Relaxed structures: CoNiAgAl3

The Co and Ni atoms of CoNiAgAl3 were arranged in different patterns on the sites that they share. All patterns used one cell of 12 atoms with 4 of these sites, and the atoms and the lattice relaxed.

CoNiAgAl3 (I4/mmm), I4/mmm order with 100% unlike pairs, relaxed in r2SCAN:
{"group": "I4/mmm", "cell": {"a": 4.038, "c": 19.228}, "sites": [["Ag", "2a", 0, 0, 0], ["Ag", "2b", 0, 0, 0.5], ["Al", "4d", 0, 0.5, 0.25], ["Al", "8g", 0, 0.5, 0.103], ["Co", "4e", 0, 0, 0.1736], ["Ni", "4e", 0, 0, 0.3239]]}

CoNiAgAl3 (I4/mmm), I4/mmm order with 100% unlike pairs, relaxed in PBEsol:
{"group": "I4/mmm", "cell": {"a": 4.05, "c": 18.97}, "sites": [["Ag", "2a", 0, 0, 0], ["Ag", "2b", 0, 0, 0.5], ["Al", "4d", 0, 0.5, 0.25], ["Al", "8g", 0, 0.5, 0.1019], ["Co", "4e", 0, 0, 0.173], ["Ni", "4e", 0, 0, 0.3244]]}

CoNiAgAl3 (I4/mmm), I4/mmm order with 80% unlike pairs, relaxed in r2SCAN (doubtful):
{"group": "I4/mmm", "cell": {"a": 4.053, "c": 19.063}, "sites": [["Ag", "4e", 0, 0, 0.2475], ["Al", "4c", 0, 0.5, 0], ["Al", "8g", 0, 0.5, 0.1472], ["Co", "4e", 0, 0, 0.0754], ["Ni", "4e", 0, 0, 0.4247]]}

CoNiAgAl3 (I4/mmm), I4/mmm order with 80% unlike pairs, relaxed in PBEsol:
{"group": "I4/mmm", "cell": {"a": 4.059, "c": 18.875}, "sites": [["Ag", "4e", 0, 0, 0.2473], ["Al", "4c", 0, 0.5, 0], ["Al", "8g", 0, 0.5, 0.1482], ["Co", "4e", 0, 0, 0.076], ["Ni", "4e", 0, 0, 0.4245]]}

CoNiAgAl3 (P4mm), spin-polarized, relaxed in r2SCAN (doubtful):
{"group": "P4mm", "cell": {"a": 2.875, "c": 9.517}, "sites": [["Ag", "1b", 0.5, 0.5, 0.003], ["Al", "1a", 0, 0, 0.2074], ["Al", "1a", 0, 0, 0.4961], ["Al", "1a", 0, 0, 0.7963], ["Co", "1b", 0.5, 0.5, 0.3474], ["Ni", "1b", 0.5, 0.5, 0.6497]]}

CoNiAgAl3 (P4mm), spin-polarized, relaxed in PBEsol:
{"group": "P4mm", "cell": {"a": 2.858, "c": 9.533}, "sites": [["Ag", "1a", 0, 0, 0.0017], ["Al", "1b", 0.5, 0.5, 0.2058], ["Al", "1b", 0.5, 0.5, 0.4968], ["Al", "1b", 0.5, 0.5, 0.7976], ["Co", "1a", 0, 0, 0.3477], ["Ni", "1a", 0, 0, 0.6504]]}
